Relaxed structures: HgTe

The crystal structure of HgTe at 0.5 GPa was changed from P3221 to rocksalt or wurtzite. The composition was held, and the atoms and the lattice relaxed at 0.5 GPa within each structure's symmetry.

HgTe (P3221), at 0.5 GPa, relaxed in AM05 (ABINIT):
{"group": "P3_221", "cell": {"a": 4.535, "c": 10.158}, "sites": [["Hg", "3a", 0, 0.3588, "1/3"], ["Te", "3b", 0, 0.461, "5/6"]]}

HgTe (P3221), at 0.5 GPa, relaxed in MS2 (GPAW):
{"group": "P3_221", "cell": {"a": 4.488, "c": 10.119}, "sites": [["Hg", "3a", 0, 0.3639, "1/3"], ["Te", "3b", 0, 0.4569, "5/6"]]}

HgTe (P3221), at 0.5 GPa, relaxed in WC (SIESTA):
{"group": "P3_221", "cell": {"a": 4.41, "c": 10.25}, "sites": [["Hg", "3a", 0, 0.3558, "1/3"], ["Te", "3b", 0, 0.4297, "5/6"]]}

HgTe (Fm-3m), at 0.5 GPa, relaxed in r2SCAN (VASP):
{"group": "Fm-3m", "cell": {"a": 6.077}, "sites": [["Hg", "4a", 0, 0, 0], ["Te", "4b", 0, 0, 0.5]]}

HgTe (Fm-3m), at 0.5 GPa, relaxed in PBEsol (VASP):
{"group": "Fm-3m", "cell": {"a": 5.993}, "sites": [["Hg", "4a", 0, 0, 0], ["Te", "4b", 0, 0, 0.5]]}

HgTe (Fm-3m), at 0.5 GPa, relaxed in MS2 (GPAW):
{"group": "Fm-3m", "cell": {"a": 5.971}, "sites": [["Hg", "4a", 0, 0, 0], ["Te", "4b", 0, 0, 0.5]]}

HgTe (Fm-3m), at 0.5 GPa, relaxed in WC (SIESTA):
{"group": "Fm-3m", "cell": {"a": 5.995}, "sites": [["Hg", "4a", 0, 0, 0], ["Te", "4b", 0, 0, 0.5]]}

HgTe (P63mc), at 0.5 GPa, relaxed in r2SCAN (VASP):
{"group": "P6_3mc", "cell": {"a": 4.625, "c": 7.6}, "sites": [["Hg", "2b", "1/3", "2/3", 0.001], ["Te", "2b", "1/3", "2/3", 0.375]]}

HgTe (P63mc), at 0.5 GPa, relaxed in PBEsol (VASP):
{"group": "P6_3mc", "cell": {"a": 4.584, "c": 7.524}, "sites": [["Hg", "2b", "1/3", "2/3", 0.0008], ["Te", "2b", "1/3", "2/3", 0.3752]]}

HgTe (P63mc), at 0.5 GPa, relaxed in AM05 (ABINIT):
{"group": "P6_3mc", "cell": {"a": 4.608, "c": 7.562}, "sites": [["Hg", "2b", "1/3", "2/3", 0.0008], ["Te", "2b", "1/3", "2/3", 0.3752]]}

HgTe (P63mc), at 0.5 GPa, relaxed in MS2 (GPAW):
{"group": "P6_3mc", "cell": {"a": 4.569, "c": 7.503}, "sites": [["Hg", "2b", "1/3", "2/3", 0.0009], ["Te", "2b", "1/3", "2/3", 0.3751]]}

HgTe (P63mc), at 0.5 GPa, relaxed in WC (SIESTA):
{"group": "P6_3mc", "cell": {"a": 4.615, "c": 7.502}, "sites": [["Hg", "2b", "1/3", "2/3", 0.9995], ["Te", "2b", "1/3", "2/3", 0.3765]]}
